Hexagonal TiNb2MoN4 from first principles

This crystal was built from TiW2MoN4 (P-6m2; itself made from MoN by substitution) by replacing W by Nb.

We optimised the atoms and lattice with plane-wave PBE in Quantum ESPRESSO, keeping the symmetry. We then ran r2SCAN (VASP) and PBEsol (GPAW) on the result. For comparison we relaxed it with the machine-learned potential MACE-MPA-0.

Computing times, on virtual CPUs of a shared server
Method | k-points | One run
PBE (Quantum ESPRESSO) | 14×14×3 | 4 min on 8 CPUs
PBEsol (GPAW) | 14×14×3 | not given
r2SCAN (VASP) | 14×14×3 | not given
MACE-MPA-0 | n/a | under 1 s on 1 CPU
One run is the wall time to compute the 8-atom cell from scratch, at fixed geometry with those k-points, plus any analysis of its bands, orbitals and charges, which differs between methods.

The density of states is a broadened average over interpolated bands, and can be 20% or more from the value at the Fermi level itself. The spins were started parallel, and another order may lie lower.

The crystal is hexagonal (P-6m2). Its primitive cell in extended XYZ format, in Å:
8
Lattice="2.9041 0 0 -1.452 2.515 0 0 0 11.4347" pbc="T T T"
N 0 1.677 1.361
N 1.452 0.838 4.367
N 1.452 0.838 7.068
N 0 1.677 10.073
Ti 0 0 0
Mo 0 0 5.717
Nb 0 0 2.813
Nb 0 0 8.622

At 0 K, MACE-MPA-0 finds no imaginary vibration in a supercell of 32 atoms.

Property | Method and value
Formation energy (eV/atom) | PBE gives −0.973, MACE-MPA-0 gives −0.969
Spin moment per atom (μB) | PBE gives 0.06, r2SCAN gives 0.09, PBEsol gives 0.00
Volume per atom (Å³) | PBE gives 10.44, MACE-MPA-0 gives 10.34
Bulk modulus (GPa) | MACE-MPA-0 gives 378
Density of states at E_F (states/eV per atom) | PBE gives 0.46, r2SCAN gives 0.37, PBEsol gives 0.51

It has no band gap in PBE, and the states at the Fermi level are mainly Nb d and Ti d.